Relaxed structures: LaRuRhAs2

One point defect at a time was put into LaRuRhAs2: La-on-Ru antisite; Rh-on-La antisite; H interstitial. The perfect cell has 25 atoms. Its lattice was held, and the atoms relaxed.

A neutral La-on-Ru antisite in LaRuRhAs2 (I-4m2), 25-atom cell, relaxed in r2SCAN:
{"group": "I-4", "cell": {"a": 9.117, "c": 11.618}, "sites": [["As", "4e", 0, 0, 0.3608], ["As", "8g", 0.0862, 0.296, 0.1361], ["As", "8g", 0.1216, 0.2754, 0.8866], ["La", "2a", 0, 0, 0], ["La", "2d", 0, 0.5, 0.75], ["La", "8g", 0.0912, 0.299, 0.4911], ["Rh", "2c", 0, 0.5, 0.25], ["Rh", "8g", 0.0935, 0.8069, 0.7618], ["Ru", "8g", 0.1086, 0.7946, 0.2637]]}

A neutral La-on-Ru antisite in LaRuRhAs2 (I-4m2), 25-atom cell, relaxed in PBEsol:
{"group": "I-4", "cell": {"a": 9.088, "c": 11.251}, "sites": [["As", "4e", 0, 0, 0.3667], ["As", "8g", 0.0866, 0.2949, 0.133], ["As", "8g", 0.1196, 0.276, 0.889], ["La", "2a", 0, 0, 0], ["La", "2d", 0, 0.5, 0.75], ["La", "8g", 0.0923, 0.3002, 0.492], ["Rh", "2c", 0, 0.5, 0.25], ["Rh", "8g", 0.0945, 0.8059, 0.7583], ["Ru", "8g", 0.1083, 0.7955, 0.2643]]}

A neutral Rh-on-La antisite in LaRuRhAs2 (I-4m2), 25-atom cell, relaxed in r2SCAN:
25
Lattice="-2.0387 -6.1161 5.809 6.1161 -2.0387 5.809 -6.1161 2.0387 5.809" pbc="T T T"
Rh -0.087 -2.025 2.973
Ru -2.134 0.004 3.018
As -0.065 0.003 4.291
La -2.155 -2.204 5.804
La 2.089 -2.02 5.834
As -0.095 -4.101 7.383
As 4.027 -4.029 7.449
As -4.207 0.026 7.406
As -0.04 0 7.364
As -4.199 -4.09 7.476
Rh -2.123 0.007 8.606
Rh -2.134 -4.08 8.73
Rh 1.941 -4.076 8.678
Ru -0.081 -2.042 8.662
Ru -0.103 -6.106 8.753
Ru -4.181 -2.019 8.752
As 1.963 -6.125 9.996
As -2.086 -2.002 9.974
As 1.915 -2.053 10.077
As -6.214 -2.03 10.085
La -4.046 -4.022 11.617
La -0.063 -3.945 11.622
Rh -6.65 -4.106 11.671
Ru -2.117 -4.073 14.507
Rh -0.112 -6.109 14.572

A neutral Rh-on-La antisite in LaRuRhAs2 (I-4m2), 25-atom cell, relaxed in PBEsol:
25
Lattice="-2.032 -6.0961 5.6253 6.0961 -2.032 5.6253 -6.0961 2.032 5.6253" pbc="T T T"
Rh -0.082 -2.02 2.827
Ru -2.129 0.001 2.922
As -0.074 -0.025 4.194
La -2.135 -2.143 5.624
La 2.028 -2.036 5.646
As -0.089 -4.09 7.138
As -4.175 0.033 7.108
As -0.037 0.009 7.087
As -4.156 -4.09 7.186
As 3.997 -4.017 7.161
Rh -2.111 0.008 8.32
Rh 1.94 -4.068 8.439
Ru -0.076 -2.028 8.399
Ru -0.092 -6.097 8.505
Rh -2.118 -4.069 8.487
Ru -4.153 -2.014 8.455
As 1.976 -6.13 9.745
As -2.078 -1.977 9.709
As -6.178 -2.01 9.79
As 1.916 -2.029 9.804
Rh -6.732 -4.048 11.293
La -4.048 -4.001 11.251
La -0.046 -4.002 11.262
Rh -0.096 -6.085 14.086
Ru -2.104 -4.057 14.05

A neutral H interstitial in LaRuRhAs2 (I-4m2), 25-atom cell, relaxed in r2SCAN:
26
Lattice="-2.0387 -6.1161 5.809 6.1161 -2.0387 5.809 -6.1161 2.0387 5.809" pbc="T T T"
Rh 0.029 -2.015 2.872
Ru -2.052 -0.077 3.039
As 0 0 4.29
La -1.972 -2.076 5.772
La 2.046 -2.055 5.774
H -4.077 -2.039 6.743
As -4.108 -4.312 7.414
As -0.012 -4.096 7.37
As 4.089 -4.059 7.37
As 0 0 7.406
As -4.047 0.235 7.414
Ru -4.077 -2.039 8.435
Rh -2.068 -4.101 8.681
Rh 2.039 -4.077 8.657
Ru -0.032 -2.053 8.703
Rh -2.037 0.039 8.739
Ru 0.013 -6.039 8.848
As -6.046 -2.029 9.964
As -2.109 -2.049 9.964
As 2.101 -6.055 10.077
As 1.977 -2.1 10.077
La -4.085 -4.061 11.583
La -0.066 -4.04 11.581
La 0 0 11.601
Rh -0.002 -6.155 14.548
Ru -2.006 -4.063 14.512

A neutral H interstitial in LaRuRhAs2 (I-4m2), 25-atom cell, relaxed in PBEsol:
26
Lattice="-2.032 -6.0961 5.6253 6.0961 -2.032 5.6253 -6.0961 2.032 5.6253" pbc="T T T"
Rh 0.036 -2.003 2.765
Ru -2.05 -0.071 2.943
As 0 0 4.194
La -1.964 -2.06 5.589
La 2.03 -2.044 5.596
H -4.064 -2.032 6.501
As -4.117 -4.279 7.138
As -0.019 -4.098 7.078
As 4.083 -4.03 7.078
As 0 0 7.14
As -4.012 0.215 7.138
Ru -4.064 -2.032 8.196
Rh -2.068 -4.093 8.39
Rh 2.032 -4.064 8.354
Ru -0.031 -2.056 8.416
Rh -2.022 0.036 8.5
Ru 0.018 -6.026 8.568
As -2.092 -2.061 9.697
As -6.037 -2.003 9.697
As 2.097 -6.011 9.806
As 1.967 -2.117 9.806
La -4.062 -4.052 11.221
La -0.068 -4.036 11.214
La 0 0 11.242
Ru -2.001 -4.04 14.041
Rh -0.01 -6.132 14.125
